Relaxed structures: MgPd8

Films of MgPd8 were cut with (100) or (110) faces. Each has the bulk's composition, and bare surfaces. Indices refer to the conventional cell of the ordered crystal (I4/mmm). On the cubic axes of the simpler crystal in which Mg and Pd aren't told apart, (100) is of the type {110} and (110) is of the type {100}. The in-plane lattice was held at the bulk's, and all atoms relaxed.

MgPd8 (I4/mmm), relaxed in PBEsol:
{"group": "I4/mmm", "cell": {"a": 8.251, "c": 3.875}, "sites": [["Mg", "2a", 0, 0, 0], ["Pd", "8h", 0.1664, 0.1664, 0.5], ["Pd", "8i", 0, 0.3326, 0]]}

MgPd8 (I4/mmm), relaxed in r2SCAN+SOC:
{"group": "I4/mmm", "cell": {"a": 8.323, "c": 3.896}, "sites": [["Mg", "2a", 0, 0, 0], ["Pd", "8h", 0.1659, 0.1659, 0.5], ["Pd", "8i", 0, 0.3322, 0]]}

The (100) surface of MgPd8 (I4/mmm), 8.2 Å film, relaxed in r2SCAN:
18
Lattice="3.895 0 0 0 8.3227 0 0 0 19.884" pbc="T T F"
Pd 0 2.779 6.531
Pd 0 5.543 6.531
Pd 0 0 6.593
Mg 1.948 4.161 7.782
Pd 1.948 1.385 7.873
Pd 1.948 6.938 7.873
Pd 0 2.78 9.213
Pd 0 5.543 9.213
Pd 0 0 9.319
Pd 1.948 4.161 10.565
Pd 1.948 1.381 10.671
Pd 1.948 6.941 10.671
Pd 0 2.776 12.01
Pd 0 5.547 12.01
Mg 0 0 12.102
Pd 1.948 4.161 13.291
Pd 1.948 1.382 13.353
Pd 1.948 6.941 13.353

The (100) surface of MgPd8 (I4/mmm), 8.2 Å film, relaxed in PBEsol:
18
Lattice="3.8752 0 0 0 8.251 0 0 0 19.884" pbc="T T F"
Pd 0 0 6.612
Pd 0 2.747 6.561
Pd 0 5.504 6.561
Mg 1.938 4.125 7.802
Pd 1.938 1.369 7.885
Pd 1.938 6.882 7.885
Pd 0 2.751 9.228
Pd 0 5.499 9.228
Pd 0 0 9.312
Pd 1.938 4.125 10.572
Pd 1.938 1.374 10.656
Pd 1.938 6.877 10.656
Pd 0 2.757 11.999
Pd 0 5.494 11.999
Mg 0 0 12.082
Pd 1.938 1.378 13.323
Pd 1.938 4.125 13.272
Pd 1.938 6.873 13.323

The (100) surface of MgPd8 (I4/mmm), 8.2 Å film, relaxed in r2SCAN+SOC:
18
Lattice="3.8961 0 0 0 8.3237 0 0 0 19.884" pbc="T T F"
Pd 0 2.781 6.534
Pd 0 5.543 6.534
Pd 0 0 6.587
Mg 1.948 4.162 7.788
Pd 1.948 1.385 7.869
Pd 1.948 6.939 7.869
Pd 0 2.779 9.216
Pd 0 5.544 9.216
Pd 0 0 9.31
Pd 1.948 4.162 10.574
Pd 1.948 1.382 10.668
Pd 1.948 6.941 10.668
Pd 0 2.777 12.015
Pd 0 5.546 12.015
Mg 0 0 12.096
Pd 1.948 1.381 13.35
Pd 1.948 4.162 13.297
Pd 1.948 6.942 13.35

The (110) surface of MgPd8 (I4/mmm), 11.7 Å film, relaxed in r2SCAN:
18
Lattice="6.1989 0.0092 0 -1.2292 3.696 0 0 0 22.7127" pbc="T T F"
Pd 0 0 6.493
Pd 3.74 1.244 6.5
Pd 1.23 2.461 6.5
Pd 1.851 0.615 8.424
Mg -0.615 1.848 8.406
Pd 3.119 3.09 8.424
Pd 0 0 10.366
Pd 3.733 1.241 10.371
Pd 1.237 2.464 10.371
Pd 1.852 0.616 12.341
Pd -0.615 1.848 12.347
Pd 3.118 3.089 12.341
Mg 0 0 14.306
Pd 3.734 1.242 14.289
Pd 1.236 2.463 14.289
Pd 1.845 0.614 16.212
Pd -0.615 1.848 16.22
Pd 3.125 3.092 16.212

The (110) surface of MgPd8 (I4/mmm), 11.7 Å film, relaxed in PBEsol:
18
Lattice="6.1477 0.0026 0 -1.2229 3.6772 0 0 0 22.7127" pbc="T T F"
Pd 0 0 6.536
Pd 3.704 1.232 6.542
Pd 1.22 2.448 6.542
Pd 1.841 0.612 8.446
Mg -0.611 1.839 8.435
Pd 3.083 3.067 8.446
Pd 0 0 10.382
Pd 3.696 1.229 10.381
Pd 1.228 2.45 10.381
Pd 1.84 0.612 12.332
Pd -0.611 1.839 12.331
Pd 3.085 3.068 12.332
Mg 0 0 14.277
Pd 3.695 1.229 14.267
Pd 1.23 2.451 14.267
Pd 1.832 0.609 16.171
Pd -0.611 1.839 16.177
Pd 3.093 3.071 16.171

The (110) surface of MgPd8 (I4/mmm), 11.7 Å film, relaxed in r2SCAN+SOC:
18
Lattice="6.1997 0.0089 0 -1.2295 3.697 0 0 0 22.7127" pbc="T T F"
Pd 0 0 6.492
Pd 3.74 1.244 6.501
Pd 1.231 2.462 6.501
Pd 1.852 0.616 8.423
Mg -0.615 1.849 8.407
Pd 3.118 3.09 8.423
Pd 0 0 10.367
Pd 3.732 1.241 10.372
Pd 1.238 2.465 10.372
Pd 1.852 0.616 12.341
Pd -0.615 1.849 12.346
Pd 3.118 3.09 12.341
Mg 0 0 14.306
Pd 3.733 1.242 14.29
Pd 1.237 2.464 14.29
Pd 1.845 0.614 16.212
Pd -0.615 1.849 16.221
Pd 3.125 3.092 16.212
